Orthorhombic Ru3Cu2NiAl6 from first principles

This crystal was built from RuNiAl2 (P4/mmm; itself made from CoFe by substitution) by replacing 66.7% of the Ni by Pt in an ordered pattern, then replacing Pt by Cu.

r2SCAN: meta-GGA DFT (VASP), gave the structure
PBEsol: plane-wave DFT (VASP), relaxed for itself
PET-OMat-S: machine-learned potential, relaxed for itself

Computing times, on virtual CPUs of a shared Intel Xeon server
Method | k-points | One run
r2SCAN (VASP) | 8×6×8 | 3.6 min on 16 CPUs
PBEsol (VASP) | 8×6×8 | 2.1 min on 6 CPUs
TPSS (VASP) | 8×6×8 | 8 min on 6 CPUs
PET-OMat-S | n/a | under 1 s on 1 CPU
One run is the wall time to compute the 12-atom cell from scratch, at fixed geometry with those k-points, plus any analysis of its bands, orbitals and charges, which differs between methods.

The properties listed below are for a state with no moment on Ni. The density of states is a broadened average over interpolated bands, and can be 20% or more from the value at the Fermi level itself.

The crystal is orthorhombic, Cmmm (No. 65), with a = 4.278 Å, b = 12.835 Å, c = 5.656 Å. Its sites are Al 4k (0, 0, 0.255), 8n (0, 0.3357, 0.256); Ni 2b (0, 1/2, 0); Cu 4i (0, 0.1651, 0); Ru 2c (0, 1/2, 1/2), 4j (0, 0.1676, 1/2).

Method | Formation energy (eV/atom) | Volume per atom (Å³) | Bulk modulus (GPa) | Density of states within 0.4 eV of E_F (states/eV per atom)
r2SCAN | −0.639 | 12.94 | n/a | 0.27
PBEsol | −0.575 | 12.89 | n/a | 0.30
PET-OMat-S | −0.578 | 13.23 | 159 | n/a

It has no band gap in r2SCAN.

At 0 K, PET-OMat-S finds no imaginary vibration in a supercell of 24 atoms.